Relaxed structures: Mg10LaPd2

One point defect at a time was put into Mg10LaPd2: Mg-on-Pd antisite; H interstitial. The perfect cell has 26 atoms. Its lattice was held, and the atoms relaxed.

A neutral Mg-on-Pd antisite in Mg10LaPd2 (P-1), 26-atom cell, relaxed in r2SCAN:
26
Lattice="2.8629 -6.8628 0 2.8629 0 7.2488 -8.5887 -6.8628 0" pbc="T T T"
Mg -4.311 -10.299 0.013
La -2.863 -6.863 0
Mg -4.294 -3.431 0
Mg 1.431 -3.431 0
La 0 0 0
Mg 0.072 -8.3 1.616
Mg 0.077 -5.384 1.642
Mg -5.736 -8.29 1.726
Mg -5.735 -5.474 1.71
Mg -2.955 -9.221 2.605
Mg 2.873 -4.676 2.641
Mg -2.981 -4.528 2.592
Mg -0.016 -2.157 2.633
Pd -4.194 -6.88 3.61
Mg -1.431 -6.863 3.624
Pd 1.331 -6.846 3.639
Pd 1.431 0 3.624
Mg -2.847 -11.568 4.616
Mg -5.736 -9.049 4.608
Mg 0.092 -4.505 4.644
Mg 0.118 -9.197 4.657
Mg 2.872 -8.251 5.539
Mg 2.873 -5.435 5.523
Mg -2.94 -8.341 5.607
Mg -2.935 -5.425 5.632
Mg 1.448 -3.427 7.235

A neutral Mg-on-Pd antisite in Mg10LaPd2 (P-1), 26-atom cell, relaxed in PBEsol (doubtful: it relaxed to a cell whose proportions differ from the given one's by over 8%):
26
Lattice="2.8471 -6.8475 0 2.8471 0 7.184 -8.5412 -6.8475 0" pbc="T T T"
Mg -4.288 -10.273 0.012
La -2.847 -6.848 0
Mg -4.271 -3.424 0
Mg 1.424 -3.424 0
La 0 0 0
Mg 0.075 -8.274 1.588
Mg 0.079 -5.386 1.611
Mg -5.704 -8.261 1.696
Mg -5.704 -5.466 1.682
Mg -2.942 -9.191 2.58
Mg 2.857 -4.678 2.612
Mg -2.966 -4.527 2.565
Mg -0.013 -2.141 2.603
Pd -4.178 -6.863 3.578
Mg -1.424 -6.848 3.592
Pd 1.331 -6.832 3.606
Pd 1.424 0 3.592
Mg -2.834 -11.554 4.581
Mg 0.119 -9.168 4.619
Mg -5.704 -9.017 4.572
Mg 0.095 -4.504 4.604
Mg 2.857 -8.229 5.502
Mg 2.857 -5.434 5.488
Mg -2.926 -8.309 5.573
Mg -2.922 -5.421 5.596
Mg 1.441 -3.422 7.172

A neutral H interstitial in Mg10LaPd2 (P-1), 26-atom cell, relaxed in r2SCAN:
27
Lattice="2.8629 -6.8628 0 2.8629 0 7.2488 -8.5887 -6.8628 0" pbc="T T T"
Mg -4.273 -10.294 0
La -2.7 -6.865 0.014
H 0.021 -6.863 0
Mg -4.263 -3.457 0.011
Mg -1.41 -3.431 0
Mg -5.704 -8.272 1.708
Mg -5.709 -5.45 1.718
Mg 0.025 -5.427 1.744
Mg 0.025 -8.3 1.751
Mg -2.848 -9.059 2.634
Mg -2.844 -4.68 2.641
Mg 2.882 -4.671 2.608
Mg 0.027 -2.175 2.615
Pd -7.136 -6.857 3.639
Pd -4.273 -6.863 3.624
Pd -1.41 -6.868 3.61
Pd 1.453 -6.863 3.624
Mg -2.835 -11.529 4.615
Mg 0.023 -9.055 4.64
Mg -5.701 -9.045 4.608
Mg 0.015 -4.688 4.634
Mg -2.837 -8.276 5.531
Mg 2.881 -8.298 5.505
Mg -2.841 -5.453 5.541
Mg 2.881 -5.425 5.498
Mg -4.283 -10.269 7.238
La 5.606 -6.86 7.235

A neutral H interstitial in Mg10LaPd2 (P-1), 26-atom cell, relaxed in PBEsol (doubtful: it relaxed to a cell whose proportions differ from the given one's by over 8%):
27
Lattice="2.8471 -6.8475 0 2.8471 0 7.184 -8.5412 -6.8475 0" pbc="T T T"
Mg -4.249 -10.271 0
La -2.667 -6.848 0.017
H 0.021 -6.847 0
Mg -4.24 -3.443 0.013
Mg -1.402 -3.424 0
Mg 0.025 -8.28 1.733
Mg -5.672 -8.246 1.675
Mg -5.676 -5.445 1.685
Mg 0.024 -5.417 1.726
Mg -2.834 -9.027 2.607
Mg -2.83 -4.68 2.615
Mg 2.869 -4.673 2.573
Mg 0.029 -2.159 2.581
Pd -1.403 -6.852 3.584
Pd -7.096 -6.843 3.6
Pd -4.249 -6.848 3.592
Pd 1.445 -6.847 3.592
Mg -2.818 -11.515 4.577
Mg -5.668 -9.015 4.569
Mg 0.021 -9.022 4.611
Mg 0.013 -4.688 4.603
Mg 2.866 -8.278 5.458
Mg -2.822 -8.25 5.499
Mg -2.826 -5.449 5.509
Mg 2.865 -5.415 5.451
Mg -4.259 -10.252 7.171
La 5.557 -6.847 7.167
